Relaxed structures: TiPtAl5

In TiPtAl5, every Pt atom was replaced by Ru or Ag. Each began in the structure of TiPtAl5, and the atoms and the lattice relaxed within its symmetry.

TiPtAl5 (P4/mmm), relaxed in optB86b-vdW (VASP):
{"group": "P4/mmm", "cell": {"a": 4.177, "c": 6.602}, "sites": [["Al", "1c", 0.5, 0.5, 0], ["Al", "4i", 0, 0.5, 0.2826], ["Pt", "1b", 0, 0, 0.5], ["Ti", "1a", 0, 0, 0]]}

TiPtAl5 (P4/mmm), relaxed in SCAN (VASP):
{"group": "P4/mmm", "cell": {"a": 4.143, "c": 6.579}, "sites": [["Al", "1c", 0.5, 0.5, 0], ["Al", "4i", 0, 0.5, 0.285], ["Pt", "1b", 0, 0, 0.5], ["Ti", "1a", 0, 0, 0]]}

TiRuAl5 (P4/mmm), relaxed in SCAN (VASP):
{"group": "P4/mmm", "cell": {"a": 4.092, "c": 6.631}, "sites": [["Al", "1c", 0.5, 0.5, 0], ["Al", "4i", 0, 0.5, 0.2926], ["Ru", "1b", 0, 0, 0.5], ["Ti", "1a", 0, 0, 0]]}

TiAgAl5 (P4/mmm), relaxed in PBEsol (our DFT code):
{"group": "P4/mmm", "cell": {"a": 3.959, "c": 7.507}, "sites": [["Ag", "1b", 0, 0, 0.5], ["Al", "1c", 0.5, 0.5, 0], ["Al", "4i", 0, 0.5, 0.2674], ["Ti", "1a", 0, 0, 0]]}

TiAgAl5 (P4/mmm), relaxed in optB86b-vdW (VASP):
{"group": "P4/mmm", "cell": {"a": 3.967, "c": 7.598}, "sites": [["Ag", "1b", 0, 0, 0.5], ["Al", "1c", 0.5, 0.5, 0], ["Al", "4i", 0, 0.5, 0.2661], ["Ti", "1a", 0, 0, 0]]}

TiAgAl5 (P4/mmm), relaxed in SCAN (VASP):
{"group": "P4/mmm", "cell": {"a": 3.975, "c": 7.391}, "sites": [["Ag", "1b", 0, 0, 0.5], ["Al", "1c", 0.5, 0.5, 0], ["Al", "4i", 0, 0.5, 0.2708], ["Ti", "1a", 0, 0, 0]]}

TiAgAl5 (P4/mmm), relaxed in mBEEF (VASP):
{"group": "P4/mmm", "cell": {"a": 3.951, "c": 7.498}, "sites": [["Ag", "1b", 0, 0, 0.5], ["Al", "1c", 0.5, 0.5, 0], ["Al", "4i", 0, 0.5, 0.2664], ["Ti", "1a", 0, 0, 0]]}

TiAgAl5 (P4/mmm), relaxed in HSE06 (our DFT code):
{"group": "P4/mmm", "cell": {"a": 3.98, "c": 7.515}, "sites": [["Ag", "1b", 0, 0, 0.5], ["Al", "1c", 0.5, 0.5, 0], ["Al", "4i", 0, 0.5, 0.2658], ["Ti", "1a", 0, 0, 0]]}
